Computed properties of Mg2GaSn (I4/mmm)

Mg2GaSn was modelled from Mg2AlSn (I4/mmm) by replacing Al by Ga.

Method
Structure relaxed by r2SCAN in our DFT code. Relaxed separately: PBEsol (our DFT code).

Computing times, on virtual CPUs of a shared AMD EPYC server
Method | k-points | One run
r2SCAN (our DFT code) | 12×12×12 | 49 s on 1 CPU
PBEsol (our DFT code) | 12×12×12 | 27 s on 1 CPU
r2SCAN+D3(BJ) (our DFT code) | 12×12×12 | 27 s on 1 CPU
SCAN+rVV10 (VASP) | 12×12×12 | not given
HSE06 (our DFT code) | 10×10×10 | 25 s on 8 CPUs
HISS+SOC (our DFT code) | 10×10×10 | 1.8 min on 16 CPUs
One run is the wall time to compute the 4-atom cell from scratch, at fixed geometry with those k-points, plus any analysis of its bands, orbitals and charges, which differs between methods.

The plasma energy is the unscreened one, from the bands' slopes on the Fermi surface, which was sampled on a fine grid of its own, and not on the k-mesh. It is not the plasmon's energy, which is shifted by transitions between bands. Among metals that have been measured, Drude fits to optical data mostly come within 10% of such values for simple and noble metals. They are up to about 40% lower for transition metals and their compounds, and lower still for strongly correlated ones. The mean over directions is a root mean square. The resistivity is only the part that phonons cause in a perfect, ordered crystal, by the Boltzmann equation with harmonic phonons and no thermal expansion. In tests, half of 74 compounds measured 1.1 to 2 times r2SCAN's value, or 1.2 to 2.1 times PBEsol's, in part from their defects. A quarter measured more, carbides often several times as much, and a few about a third less than was computed. The mean over directions is the inverse of the mean conductivity, and is near a polycrystal's value.

Structure
The crystal is tetragonal (I4/mmm). Its primitive cell in fractional coordinates:
a, b, c = 5.242, 5.242, 5.242 Å; α, β, γ = 129.24°, 129.24°, 74.63°
Mg 0.75 0.25 0.5
Mg 0.25 0.75 0.5
Ga 0 0 0
Sn 0.5 0.5 0

Properties
Formation energy (eV/atom): r2SCAN gives −0.094, PBEsol gives −0.151
Volume per atom (Å³): r2SCAN gives 21.04, PBEsol gives 20.96
Resistivity from phonons at 300 K (mean over directions), in μΩ cm: PBEsol gives 10.20
Drude plasma energy (mean over directions), in eV: r2SCAN gives 9.56, PBEsol gives 9.35

It has no band gap in r2SCAN. It has none in HSE06 or HISS+SOC either.

Stability
At 0 K, PBEsol finds no imaginary vibration in a supercell of 256 atoms, though the machine-learned potential PET-MAD-S 1.6 finds a vibration that is very soft or unstable.